Relaxed structures: RhCo3Si4

Biaxial strain was applied to RhCo3Si4 in the (0001) plane. Positive strain is tensile. Indices refer to the conventional cell of the ordered crystal (R3). On the cubic axes of the simpler crystal in which Co and Rh aren't told apart, (0001) is of the type {111}. The atoms and the rest of the lattice relaxed, so that the only stress is the imposed one.

RhCo3Si4 (R3), +0.8% biaxial strain in the (0001) plane, relaxed in PBE (VASP):
{"group": "R3", "cell": {"a": 6.42, "c": 7.812}, "sites": [["Co", "9b", 0.0266, 0.7659, 0.1173], ["Rh", "3a", 0, 0, 0.6422], ["Si", "3a", 0, 0, 0.3338], ["Si", "9b", 0.1028, 0.4011, 0.5574]]}

RhCo3Si4 (R3), +1.6% biaxial strain in the (0001) plane, relaxed in PBE (VASP):
{"group": "R3", "cell": {"a": 6.471, "c": 7.767}, "sites": [["Co", "9b", 0.0258, 0.765, 0.1176], ["Rh", "3a", 0, 0, 0.6419], ["Si", "3a", 0, 0, 0.3329], ["Si", "9b", 0.1026, 0.4005, 0.5575]]}

RhCo3Si4 (R3), +2.4% biaxial strain in the (0001) plane, relaxed in PBE (VASP):
{"group": "R3", "cell": {"a": 6.522, "c": 7.724}, "sites": [["Co", "9b", 0.0247, 0.764, 0.1179], ["Rh", "3a", 0, 0, 0.6414], ["Si", "3a", 0, 0, 0.332], ["Si", "9b", 0.1023, 0.3999, 0.5576]]}

RhCo3Si4 (R3), +2.4% biaxial strain in the (0001) plane, other dimensions held, relaxed in PBE (VASP):
{"group": "R3", "cell": {"a": 6.522, "c": 7.86}, "sites": [["Co", "9b", 0.0223, 0.7638, 0.1183], ["Rh", "3a", 0, 0, 0.6397], ["Si", "3a", 0, 0, 0.3325], ["Si", "9b", 0.1039, 0.4008, 0.5576]]}
